Relaxed structures: MgZnO2

A uniaxial stress strained MgZnO2 along [010]. Positive strain is tensile. Indices refer to the conventional cell of the ordered crystal (Pmn21). On the tetragonal axes of the simpler crystal in which Mg and Zn aren't told apart, [010] is of the type <100>. The atoms and the rest of the lattice relaxed, so that the only stress is the imposed one.

MgZnO2 (Pmn21), relaxed in PBE (GPAW):
{"group": "Pmn2_1", "cell": {"a": 3.293, "b": 5.554, "c": 5.603}, "sites": [["Mg", "2a", 0, 0.0711, 0.6795], ["O", "2a", 0, 0.06, 0.3216], ["O", "2a", 0, 0.4338, 0.6826], ["Zn", "2a", 0, 0.4257, 0.3163]]}

MgZnO2 (Pmn21), +1% uniaxial strain along [010], relaxed in PBE (GPAW):
{"group": "Pmn2_1", "cell": {"a": 3.286, "b": 5.609, "c": 5.575}, "sites": [["Mg", "2a", 0, 0.0719, 0.6797], ["O", "2a", 0, 0.0627, 0.3196], ["O", "2a", 0, 0.4312, 0.6847], ["Zn", "2a", 0, 0.425, 0.3161]]}

MgZnO2 (Pmn21), +2% uniaxial strain along [010], relaxed in PBE (GPAW):
{"group": "Pmn2_1", "cell": {"a": 3.278, "b": 5.665, "c": 5.547}, "sites": [["Mg", "2a", 0, 0.0726, 0.6798], ["O", "2a", 0, 0.0652, 0.3177], ["O", "2a", 0, 0.4287, 0.6866], ["Zn", "2a", 0, 0.4244, 0.3158]]}

MgZnO2 (Pmn21), +3% uniaxial strain along [010], relaxed in PBE (GPAW):
{"group": "Pmn2_1", "cell": {"a": 3.271, "b": 5.721, "c": 5.517}, "sites": [["Mg", "2a", 0, 0.0733, 0.6801], ["O", "2a", 0, 0.0678, 0.3158], ["O", "2a", 0, 0.4262, 0.6887], ["Zn", "2a", 0, 0.4237, 0.3154]]}

MgZnO2 (Pmn21), +3% uniaxial strain along [010], other dimensions held, relaxed in PBE (GPAW):
{"group": "Pmn2_1", "cell": {"a": 3.293, "b": 5.721, "c": 5.602}, "sites": [["Mg", "2a", 0, 0.0726, 0.6792], ["O", "2a", 0, 0.066, 0.3181], ["O", "2a", 0, 0.4283, 0.6861], ["Zn", "2a", 0, 0.4245, 0.3166]]}
